Relaxed structures: Ga5N2As3

One point defect at a time was put into Ga5N2As3: Ga vacancy (next to 4 As); As vacancy (site 1 of 2); He interstitial. The perfect cell has 30 atoms. Its lattice was held, and the atoms relaxed.

Ga5N2As3 (Cm), relaxed in r2SCAN (VASP):
{"group": "Cm", "cell": {"a": 6.271, "b": 18.788, "c": 3.683, "beta": 125.97}, "sites": [["As", "2a", 0.252, 0, 0.7512], ["As", "4b", 0.2521, 0.386, 0.7523], ["Ga", "2a", 0.4607, 0.5, 0.96], ["Ga", "4b", 0.0491, 0.2158, 0.0492], ["Ga", "4b", 0.4561, 0.1196, 0.9563], ["N", "4b", 0.2614, 0.2108, 0.7616]]}

Ga5N2As3 (Cm), relaxed in PBEsol (VASP):
{"group": "Cm", "cell": {"a": 6.24, "b": 18.821, "c": 3.66, "beta": 125.91}, "sites": [["As", "2a", 0.2557, 0, 0.7557], ["As", "4b", 0.254, 0.3856, 0.7539], ["Ga", "2a", 0.4564, 0.5, 0.9567], ["Ga", "4b", 0.0524, 0.2163, 0.0525], ["Ga", "4b", 0.4519, 0.1205, 0.9518], ["N", "4b", 0.2606, 0.2116, 0.7607]]}

A neutral Ga vacancy (next to 4 As) in Ga5N2As3 (Cm), 30-atom cell, spin-polarized, relaxed in r2SCAN (VASP):
29
Lattice="-3.683 0 -5.0758 -7.366 0 5.0758 1.8415 9.3941 2.5379" pbc="T T T"
Ga -5.503 2.209 -2.861
Ga -1.84 5.393 -2.372
As -7.349 2.12 -1.297
As -3.696 2.141 -1.272
N -3.717 5.428 -1.22
Ga -3.662 7.185 -0.323
Ga -7.433 0 -0.196
Ga -3.636 0 -0.2
Ga 0.002 4.001 0.166
Ga -7.358 4.041 0.264
Ga -3.704 4.057 0.253
As -1.524 0 1.015
As -9.441 0 1.16
As -5.508 7.274 1.241
As -5.535 0 1.306
N -9.145 3.931 1.344
N -1.876 3.966 1.318
As -1.855 7.253 1.266
N -5.558 3.944 1.362
Ga -9.138 2.224 2.357
Ga -5.62 2.242 2.395
Ga -1.863 5.337 2.791
Ga -5.516 5.353 2.802
N -3.717 5.45 3.9
N -7.303 5.464 3.882
As -7.376 1.851 4.053
Ga -7.296 7.17 4.895
Ga -3.779 7.152 4.933
As -5.534 7.543 6.591

A neutral Ga vacancy (next to 4 As) in Ga5N2As3 (Cm), 30-atom cell, spin-polarized, relaxed in PBEsol (VASP):
29
Lattice="-3.66 0 -5.0534 -7.3201 0 5.0534 1.83 9.4104 2.5267" pbc="T T T"
Ga -5.477 2.2 -2.885
Ga -1.826 5.415 -2.354
As -7.303 2.129 -1.275
As -3.67 2.145 -1.263
N -3.696 5.435 -1.216
Ga -3.647 7.21 -0.359
Ga -7.4 0 -0.186
Ga -3.604 0 -0.197
Ga 0.004 3.996 0.173
Ga -7.315 4.061 0.274
Ga -3.68 4.076 0.258
As -1.457 0 0.977
As -9.447 0 1.131
As -5.499 0 1.314
N -9.087 3.951 1.344
N -1.866 3.976 1.31
As -5.473 7.282 1.251
As -1.84 7.266 1.264
N -5.523 3.959 1.355
Ga -9.06 2.23 2.324
Ga -5.599 2.26 2.372
Ga -5.485 5.35 2.801
Ga -1.85 5.335 2.784
N -7.257 5.459 3.871
N -3.693 5.451 3.881
As -7.325 1.796 4.076
Ga -7.23 7.18 4.851
Ga -3.769 7.15 4.898
As -5.495 7.615 6.602

A neutral As vacancy (site 1 of 2) in Ga5N2As3 (Cm), 30-atom cell, spin-polarized, relaxed in r2SCAN (VASP):
29
Lattice="-3.683 0 -5.0758 -7.366 0 5.0758 1.8415 9.3941 2.5379" pbc="T T T"
As -5.422 0 -3.826
Ga -5.559 2.206 -2.721
Ga -1.883 5.378 -2.347
As -3.627 2.128 -1.342
As -7.398 2.053 -1.17
N -3.715 5.464 -1.204
Ga -3.675 0 -0.234
Ga -3.718 7.188 -0.183
Ga -10.614 0 0.098
Ga -7.815 0 0.164
Ga -3.669 4.045 0.225
Ga -0.041 4.016 0.191
Ga -7.351 4.057 0.213
As -1.785 7.266 1.196
As -5.612 0 1.266
N -5.496 3.949 1.305
N -1.874 3.93 1.334
N -9.206 4 1.281
As -5.557 7.341 1.368
Ga -9.184 2.216 2.138
Ga -5.51 2.255 2.34
Ga -5.51 5.337 2.75
Ga -1.828 5.349 2.763
As -7.382 2.015 3.806
N -7.365 5.394 3.819
N -3.654 5.445 3.843
Ga -7.342 7.178 4.676
Ga -3.668 7.139 4.878
As -5.541 7.379 6.343

A neutral As vacancy (site 1 of 2) in Ga5N2As3 (Cm), 30-atom cell, spin-polarized, relaxed in PBEsol (VASP):
29
Lattice="-3.66 0 -5.0534 -7.3201 0 5.0534 1.83 9.4104 2.5267" pbc="T T T"
As -5.403 0 -3.82
Ga -5.537 2.219 -2.734
Ga -1.872 5.377 -2.334
As -3.608 2.14 -1.35
N -3.699 5.466 -1.209
As -7.343 2.044 -1.14
Ga -3.671 0 -0.266
Ga -3.707 7.192 -0.207
Ga -10.522 0 0.128
Ga -7.786 0 0.204
Ga -0.042 4.034 0.193
Ga -7.294 4.066 0.222
Ga -3.649 4.064 0.229
As -1.778 7.27 1.177
As -5.57 0 1.284
N -1.869 3.944 1.318
N -9.145 4.012 1.268
N -5.454 3.965 1.301
As -5.513 7.366 1.387
Ga -9.124 2.221 2.103
Ga -5.466 2.274 2.333
Ga -5.464 5.344 2.749
Ga -1.819 5.346 2.756
As -7.343 2.007 3.797
N -7.315 5.398 3.795
N -3.624 5.446 3.827
Ga -7.294 7.189 4.63
Ga -3.636 7.136 4.86
As -5.513 7.403 6.323

A neutral He interstitial in Ga5N2As3 (Cm), 30-atom cell, relaxed in r2SCAN (VASP):
31
Lattice="-3.683 0 -5.0758 -7.366 0 5.0758 1.8415 9.3941 2.5379" pbc="T T T"
Ga -5.503 2.247 -2.755
Ga -1.852 5.324 -2.298
As -7.357 2.148 -1.277
As -3.674 2.109 -1.245
N -3.673 5.417 -1.213
As -3.671 9.383 -1.222
Ga -3.665 7.126 -0.218
Ga -7.364 4.045 0.248
Ga -3.671 4.033 0.241
Ga -0.008 4.047 0.242
He -0.037 9.382 1.078
N -9.212 3.949 1.317
N -5.526 3.95 1.321
N -1.831 3.954 1.325
As -5.519 7.225 1.26
As -1.836 7.261 1.293
Ga -9.208 2.228 2.278
Ga -5.539 2.254 2.33
Ga -5.474 9.383 2.259
Ga -1.902 9.382 2.441
Ga -5.524 5.328 2.785
Ga -1.828 5.336 2.78
As -7.306 9.382 3.722
As -7.381 2.132 3.822
N -7.372 5.42 3.854
N -3.686 5.423 3.859
As -3.745 9.385 3.873
Ga -7.371 7.14 4.815
Ga -3.701 7.121 4.864
As -5.543 7.238 6.358
Ga -5.501 9.381 7.442

A neutral He interstitial in Ga5N2As3 (Cm), 30-atom cell, relaxed in PBEsol (VASP):
31
Lattice="-3.66 0 -5.0534 -7.3201 0 5.0534 1.83 9.4104 2.5267" pbc="T T T"
Ga -5.465 2.269 -2.772
Ga -1.835 5.318 -2.267
As -7.309 2.163 -1.27
As -3.654 2.114 -1.228
N -3.647 5.407 -1.214
As -3.647 9.399 -1.203
Ga -3.635 7.119 -0.245
Ga -3.649 4.049 0.254
Ga -7.322 4.059 0.263
Ga -0.004 4.069 0.26
He -0.048 9.399 1.066
N -9.154 3.968 1.31
N -5.494 3.974 1.311
N -1.817 3.981 1.313
As -5.479 7.225 1.257
As -1.824 7.274 1.298
Ga -9.153 2.241 2.249
Ga -5.419 9.399 2.204
Ga -5.513 2.278 2.301
Ga -1.911 9.399 2.429
Ga -5.492 5.328 2.79
Ga -1.819 5.339 2.781
As -7.235 9.399 3.71
As -7.34 2.145 3.821
N -7.324 5.419 3.837
N -3.664 5.413 3.837
As -3.743 9.399 3.893
Ga -7.323 7.146 4.776
Ga -3.683 7.11 4.828
As -5.51 7.242 6.348
Ga -5.457 9.399 7.396
